Relaxed structures: Ti4NiAl11

The amount of Si in Ti4NiAl11 was varied, by putting it in place of one Al atom (site 3 of 7) in cells of 32 and 16 atoms. In each cell the atoms and the lattice relaxed.

Ti4NiAl11 (P4mm), spin-polarized, relaxed in r2SCAN (VASP):
{"group": "P4mm", "cell": {"a": 3.877, "c": 16.174}, "sites": [["Al", "1a", 0, 0, 0.3656], ["Al", "1a", 0, 0, 0.625], ["Al", "1b", 0.5, 0.5, 0.8795], ["Al", "2c", 0, 0.5, 0.0095], ["Al", "2c", 0, 0.5, 0.2398], ["Al", "2c", 0, 0.5, 0.4977], ["Al", "2c", 0, 0.5, 0.7531], ["Ni", "1b", 0.5, 0.5, 0.1238], ["Ti", "1a", 0, 0, 0.1206], ["Ti", "1a", 0, 0, 0.8876], ["Ti", "1b", 0.5, 0.5, 0.3786], ["Ti", "1b", 0.5, 0.5, 0.6192]]}

Si substituting for Al (site 3 of 7) in Ti4NiAl11 (P4mm), 4.55% Si, spin-polarized, relaxed in PBE (VASP):
32
Lattice="3.8916 3.8721 0 3.8916 -3.8721 0 0 3.8721 -16.3367" pbc="T T T"
Al 3.892 1.936 -16.236
Al 1.946 3.872 -16.173
Al 5.837 3.872 -16.173
Al 3.892 5.808 -16.135
Ni 1.872 1.936 -14.402
Ni 5.911 1.936 -14.402
Ti 3.892 0.114 -14.319
Ti 3.892 3.758 -14.319
Si 3.892 1.936 -12.359
Al 1.946 3.872 -12.393
Al 5.837 3.872 -12.393
Al 3.892 5.808 -12.447
Al 3.892 -0.02 -10.339
Al 3.892 3.892 -10.339
Ti 1.974 1.936 -10.169
Ti 5.809 1.936 -10.169
Al 3.892 1.936 -8.201
Al 1.946 3.872 -8.202
Al 5.837 3.872 -8.202
Al 3.892 5.808 -8.208
Ti 1.949 1.936 -6.223
Ti 5.835 1.936 -6.223
Al 3.892 -0.002 -6.124
Al 3.892 3.874 -6.124
Al 3.892 -1.936 -4.036
Al 1.946 0 -4.04
Al 5.837 0 -4.04
Al 3.892 1.936 -4.036
Al 1.95 1.936 -1.966
Al 5.833 1.936 -1.966
Ti 3.892 0.003 -1.852
Ti 3.892 3.869 -1.852

Si substituting for Al (site 3 of 7) in Ti4NiAl11 (P4mm), 9.09% Si, spin-polarized, relaxed in PBE (VASP):
16
Lattice="3.8851 0 0 0 3.8489 0 0 0 16.3324" pbc="T T T"
Al 1.943 0 0.182
Al 0 1.924 0.167
Ni 1.943 1.924 1.921
Ti 0 0 2.045
Al 1.943 0 3.944
Si 0 1.924 3.91
Al 0 0 6.009
Ti 1.943 1.924 6.139
Al 1.943 0 8.122
Al 0 1.924 8.115
Ti 1.943 1.924 10.106
Al 0 0 10.202
Al 1.943 0 12.294
Al 0 1.924 12.303
Al 1.943 1.924 14.386
Ti 0 0 14.483

Si substituting for Al (site 3 of 7) in Ti4NiAl11 (P4mm), 9.09% Si, spin-polarized, relaxed in r2SCAN (VASP):
16
Lattice="3.8619 0 0 0 3.8264 0 0 0 16.202" pbc="T T T"
Al 1.931 0 0.18
Al 0 1.913 0.164
Ni 1.931 1.913 1.922
Ti 0 0 2.025
Al 1.931 0 3.913
Si 0 1.913 3.884
Al 0 0 5.957
Ti 1.931 1.913 6.082
Al 0 1.913 8.049
Al 1.931 0 8.054
Ti 1.931 1.913 10.027
Al 0 0 10.121
Al 1.931 0 12.197
Al 0 1.913 12.205
Al 1.931 1.913 14.265
Ti 0 0 14.37
